Relaxed structures: V3W2Mo3

Films of V3W2Mo3 with (100) faces were cut to different thicknesses. Each has the bulk's composition, and bare surfaces. Indices refer to the conventional cell of the ordered crystal (Immm). The in-plane lattice was held at the bulk's, and all atoms relaxed.

V3W2Mo3 (Immm), relaxed in r2SCAN+SOC:
{"group": "Immm", "cell": {"a": 3.093, "b": 4.387, "c": 17.387}, "sites": [["Mo", "2c", 0, 0, 0.5], ["Mo", "4j", 0, 0.5, 0.3768], ["V", "2a", 0, 0, 0], ["V", "4j", 0, 0.5, 0.1224], ["W", "4i", 0, 0, 0.2495]]}

The (100) surface of V3W2Mo3 (Immm), 4.6 Å film, relaxed in r2SCAN:
24
Lattice="17.3872 0 0 0 4.3854 0 0 0 16.0738" pbc="T T F"
Mo 2.133 0 6.487
Mo 15.254 0 6.487
Mo 0 2.193 6.516
W 3.805 2.193 6.578
W 13.582 2.193 6.578
V 6.476 0 6.766
V 10.911 0 6.766
V 8.694 2.193 6.802
V 0 0 8.037
W 4.185 0 8.037
Mo 8.694 0 8.037
W 13.202 0 8.037
V 1.911 2.193 8.037
Mo 6.368 2.193 8.037
Mo 11.019 2.193 8.037
V 15.476 2.193 8.037
V 6.476 0 9.308
V 10.911 0 9.308
V 8.694 2.193 9.272
W 3.805 2.193 9.496
W 13.582 2.193 9.496
Mo 2.133 0 9.587
Mo 15.254 0 9.587
Mo 0 2.193 9.558

The (100) surface of V3W2Mo3 (Immm), 4.6 Å film, relaxed in PBEsol:
24
Lattice="17.28 0 0 0 4.3594 0 0 0 16.0738" pbc="T T F"
Mo 2.099 0 6.51
Mo 15.181 0 6.51
Mo 0 2.18 6.531
W 3.806 2.18 6.59
W 13.474 2.18 6.59
V 6.443 0 6.761
V 10.837 0 6.761
V 8.64 2.18 6.794
V 0 0 8.037
W 4.175 0 8.037
Mo 8.64 0 8.037
W 13.105 0 8.037
V 1.909 2.18 8.037
Mo 6.34 2.18 8.037
Mo 10.94 2.18 8.037
V 15.371 2.18 8.037
V 6.443 0 9.312
V 10.837 0 9.312
V 8.64 2.18 9.28
Mo 0 2.18 9.543
W 3.806 2.18 9.483
W 13.474 2.18 9.483
Mo 2.099 0 9.564
Mo 15.181 0 9.564

The (100) surface of V3W2Mo3 (Immm), 4.6 Å film, relaxed in r2SCAN+SOC:
24
Lattice="17.3871 0 0 0 4.3871 0 0 0 16.0738" pbc="T T F"
Mo 2.134 0 6.489
Mo 15.253 0 6.489
Mo 0 2.194 6.519
W 3.818 2.194 6.579
W 13.569 2.194 6.579
V 6.477 0 6.767
V 10.91 0 6.767
V 8.694 2.194 6.802
V 0 0 8.037
W 4.187 0 8.037
Mo 8.694 0 8.037
W 13.201 0 8.037
V 1.914 2.194 8.037
Mo 6.367 2.194 8.037
Mo 11.02 2.194 8.037
V 15.473 2.194 8.037
V 6.477 0 9.306
V 10.91 0 9.306
V 8.694 2.194 9.272
W 3.818 2.194 9.495
W 13.569 2.194 9.495
Mo 2.134 0 9.585
Mo 15.253 0 9.585
Mo 0 2.194 9.554

The (100) surface of V3W2Mo3 (Immm), 6.1 Å film, relaxed in r2SCAN:
32
Lattice="17.3872 0 0 0 4.3854 0 0 0 17.6107" pbc="T T F"
V 8.694 2.193 6.271
V 6.287 0 6.414
V 11.1 0 6.414
Mo 0 2.193 6.652
W 3.579 2.193 6.688
W 13.808 2.193 6.688
Mo 1.555 0 6.782
Mo 15.833 0 6.782
Mo 8.694 0 7.475
Mo 6.424 2.193 7.641
Mo 10.963 2.193 7.641
W 4.201 0 7.973
W 13.186 0 7.973
V 1.982 2.193 8.432
V 15.405 2.193 8.432
V 0 0 8.582
V 8.694 2.193 9.029
V 6.711 0 9.178
V 10.676 0 9.178
W 4.493 2.193 9.638
W 12.895 2.193 9.638
Mo 2.269 0 9.97
Mo 15.118 0 9.97
Mo 0 2.193 10.135
Mo 7.139 2.193 10.829
Mo 10.248 2.193 10.829
W 5.115 0 10.923
W 12.272 0 10.923
Mo 8.694 0 10.958
V 2.407 2.193 11.197
V 14.98 2.193 11.197
V 0 0 11.34

The (100) surface of V3W2Mo3 (Immm), 6.1 Å film, relaxed in PBEsol:
32
Lattice="17.28 0 0 0 4.3594 0 0 0 17.6107" pbc="T T F"
V 8.64 2.18 6.267
V 6.239 0 6.41
V 11.041 0 6.41
Mo 0 2.18 6.688
W 3.513 2.18 6.703
W 13.767 2.18 6.703
Mo 1.552 0 6.807
Mo 15.728 0 6.807
Mo 8.64 0 7.454
Mo 6.369 2.18 7.629
Mo 10.911 2.18 7.629
W 4.165 0 7.983
W 13.115 0 7.983
V 1.957 2.18 8.474
V 15.323 2.18 8.474
V 0 0 8.627
V 8.64 2.18 8.984
V 6.683 0 9.137
V 10.597 0 9.137
W 4.475 2.18 9.628
W 12.805 2.18 9.628
Mo 2.271 0 9.981
Mo 15.009 0 9.981
Mo 0 2.18 10.157
Mo 7.088 2.18 10.803
Mo 10.192 2.18 10.803
W 5.127 0 10.908
Mo 8.64 0 10.923
W 12.153 0 10.908
V 2.401 2.18 11.2
V 14.879 2.18 11.2
V 0 0 11.343

The (100) surface of V3W2Mo3 (Immm), 6.1 Å film, relaxed in r2SCAN+SOC:
32
Lattice="17.3871 0 0 0 4.3871 0 0 0 17.6107" pbc="T T F"
V 8.694 2.194 6.267
V 6.287 0 6.41
V 11.1 0 6.41
Mo 0 2.194 6.655
W 3.584 2.194 6.69
W 13.803 2.194 6.69
Mo 1.558 0 6.791
Mo 15.829 0 6.791
Mo 8.694 0 7.472
Mo 6.423 2.194 7.638
Mo 10.964 2.194 7.638
W 4.202 0 7.979
W 13.185 0 7.979
V 1.981 2.194 8.436
V 15.407 2.194 8.436
V 0 0 8.589
V 8.694 2.194 9.022
V 6.713 0 9.175
V 10.674 0 9.175
W 4.491 2.194 9.632
W 12.896 2.194 9.632
Mo 2.271 0 9.973
Mo 15.116 0 9.973
Mo 0 2.194 10.139
Mo 7.135 2.194 10.82
Mo 10.252 2.194 10.82
W 5.109 0 10.921
W 12.278 0 10.921
Mo 8.694 0 10.955
V 2.406 2.194 11.2
V 14.981 2.194 11.2
V 0 0 11.344

The (100) surface of V3W2Mo3 (Immm), 7.7 Å film, relaxed in r2SCAN:
40
Lattice="17.3872 0 0 0 4.3854 0 0 0 19.1476" pbc="T T F"
Mo 0 2.193 6.409
Mo 1.648 0 6.501
Mo 15.739 0 6.501
W 4.15 2.193 6.621
W 13.237 2.193 6.621
V 6.541 0 6.722
V 10.846 0 6.722
V 8.694 2.193 6.755
W 4.259 0 7.963
Mo 8.694 0 8.025
W 13.128 0 7.963
V 2.088 2.193 8.006
Mo 6.483 2.193 7.998
Mo 10.904 2.193 7.998
V 15.299 2.193 8.006
V 0 0 8.161
Mo 2.159 0 9.574
V 6.517 0 9.574
V 10.87 0 9.574
Mo 15.229 0 9.574
Mo 0 2.193 9.574
W 4.297 2.193 9.574
V 8.694 2.193 9.574
W 13.09 2.193 9.574
V 0 0 10.986
Mo 8.694 0 11.123
V 2.088 2.193 11.142
V 15.299 2.193 11.142
W 4.259 0 11.185
W 13.128 0 11.185
Mo 6.483 2.193 11.15
Mo 10.904 2.193 11.15
V 6.541 0 12.426
V 10.846 0 12.426
V 8.694 2.193 12.393
W 4.15 2.193 12.527
W 13.237 2.193 12.527
Mo 1.648 0 12.647
Mo 15.739 0 12.647
Mo 0 2.193 12.738

The (100) surface of V3W2Mo3 (Immm), 7.7 Å film, relaxed in PBEsol:
40
Lattice="17.28 0 0 0 4.3594 0 0 0 19.1476" pbc="T T F"
Mo 0 2.18 6.442
Mo 1.662 0 6.53
Mo 15.618 0 6.53
W 4.133 2.18 6.625
W 13.147 2.18 6.625
V 6.493 0 6.729
V 10.787 0 6.729
V 8.64 2.18 6.767
W 4.236 0 7.969
Mo 8.64 0 8.035
W 13.044 0 7.969
V 2.078 2.18 8.014
Mo 6.446 2.18 8.008
Mo 10.834 2.18 8.008
V 15.202 2.18 8.014
V 0 0 8.167
Mo 2.143 0 9.574
V 6.48 0 9.574
V 10.8 0 9.574
Mo 15.136 0 9.574
Mo 0 2.18 9.574
W 4.27 2.18 9.574
V 8.64 2.18 9.574
W 13.01 2.18 9.574
V 0 0 10.981
Mo 8.64 0 11.113
V 2.078 2.18 11.134
Mo 6.446 2.18 11.14
Mo 10.834 2.18 11.14
V 15.202 2.18 11.134
W 4.236 0 11.179
W 13.044 0 11.179
V 6.493 0 12.419
V 10.787 0 12.419
V 8.64 2.18 12.38
W 4.133 2.18 12.522
W 13.147 2.18 12.522
Mo 1.662 0 12.617
Mo 15.618 0 12.617
Mo 0 2.18 12.705

The (100) surface of V3W2Mo3 (Immm), 7.7 Å film, relaxed in r2SCAN+SOC:
40
Lattice="17.3871 0 0 0 4.3871 0 0 0 19.1476" pbc="T T F"
Mo 0 2.194 6.41
Mo 1.657 0 6.503
Mo 15.73 0 6.503
W 4.154 2.194 6.615
W 13.233 2.194 6.615
V 6.534 0 6.722
V 10.854 0 6.722
V 8.694 2.194 6.754
W 4.26 0 7.964
Mo 8.694 0 8.024
W 13.128 0 7.964
V 2.088 2.194 8.006
Mo 6.483 2.194 7.996
Mo 10.904 2.194 7.996
V 15.3 2.194 8.006
V 0 0 8.158
Mo 2.157 0 9.574
V 6.516 0 9.574
V 10.871 0 9.574
Mo 15.23 0 9.574
Mo 0 2.194 9.574
W 4.296 2.194 9.574
V 8.694 2.194 9.574
W 13.091 2.194 9.574
V 0 0 10.99
Mo 8.694 0 11.123
V 2.088 2.194 11.142
V 15.3 2.194 11.142
W 4.26 0 11.183
W 13.128 0 11.183
Mo 6.483 2.194 11.151
Mo 10.904 2.194 11.151
V 6.534 0 12.425
V 10.854 0 12.425
V 8.694 2.194 12.394
W 4.154 2.194 12.533
W 13.233 2.194 12.533
Mo 1.657 0 12.644
Mo 15.73 0 12.644
Mo 0 2.194 12.737
